Relaxed structures: Li2MgSnS4

In Li2MgSnS4, a fraction x of the S atoms was replaced by Se. Every composition used one cell of 16 atoms with 8 of these sites, and the atoms and the lattice relaxed.

Li4Mg2Sn2SeS7 (P1), relaxed in PBEsol (GPAW):
16
Lattice="6.4508 -0.0026 0.0044 -0.0028 6.9112 -0.0069 -6.4308 -0.0055 8.0946" pbc="T T T"
Mg 2.494 2.18 1.42
S 0.037 2.243 1.478
Li -0.557 4.618 1.472
Se 3.328 4.609 1.472
Sn -0.74 1.174 3.485
S 3.307 1.232 3.509
S 0.07 5.828 3.492
Li 2.498 5.868 3.562
Li -3.954 2.302 5.512
S 0.053 2.302 5.456
S -3.183 4.619 5.503
Mg -0.723 4.633 5.476
S -3.154 1.095 7.473
Li -0.697 1.088 7.507
Sn -3.95 5.738 7.485
S 0.092 5.691 7.515

Li2MgSnSe2S2 (Pc), relaxed in PBEsol (GPAW):
{"group": "Pc", "cell": {"a": 6.564, "b": 7.041, "c": 10.522, "beta": 128.43}, "sites": [["Li", "2a", 0.7192, 0.316, 0.8167], ["Li", "2a", 0.9478, 0.1404, 0.5707], ["Mg", "2a", 0.2215, 0.3192, 0.3241], ["S", "2a", 0.0841, 0.1787, 0.0699], ["S", "2a", 0.5765, 0.1531, 0.5699], ["Se", "2a", 0.3281, 0.3298, 0.8164], ["Se", "2a", 0.8278, 0.3316, 0.3249], ["Sn", "2a", 0.4522, 0.1689, 0.0701]]}

Li2MgSnSe3S (Pc), relaxed in PBEsol (GPAW):
{"group": "Pc", "cell": {"a": 6.646, "b": 7.151, "c": 10.646, "beta": 128.58}, "sites": [["Li", "2a", 0.7185, 0.3229, 0.8267], ["Li", "2a", 0.9654, 0.1387, 0.5687], ["Mg", "2a", 0.2072, 0.3235, 0.3163], ["S", "2a", 0.0844, 0.1808, 0.0695], ["Se", "2a", 0.3255, 0.3321, 0.8174], ["Se", "2a", 0.5839, 0.1575, 0.573], ["Se", "2a", 0.8238, 0.3341, 0.3219], ["Sn", "2a", 0.4485, 0.1742, 0.0693]]}

Li2MgSnSe4 (Pc), relaxed in PBEsol (GPAW):
{"group": "Pc", "cell": {"a": 6.763, "b": 7.187, "c": 10.788, "beta": 128.58}, "sites": [["Li", "2a", 0.0713, 0.3298, 0.6844], ["Li", "2a", 0.8224, 0.156, 0.9291], ["Mg", "2a", 0.5641, 0.3266, 0.1764], ["Se", "2a", 0.1854, 0.334, 0.18], ["Se", "2a", 0.441, 0.1596, 0.9267], ["Se", "2a", 0.6877, 0.3334, 0.6773], ["Se", "2a", 0.9442, 0.1791, 0.4338], ["Sn", "2a", 0.3154, 0.1717, 0.4295]]}
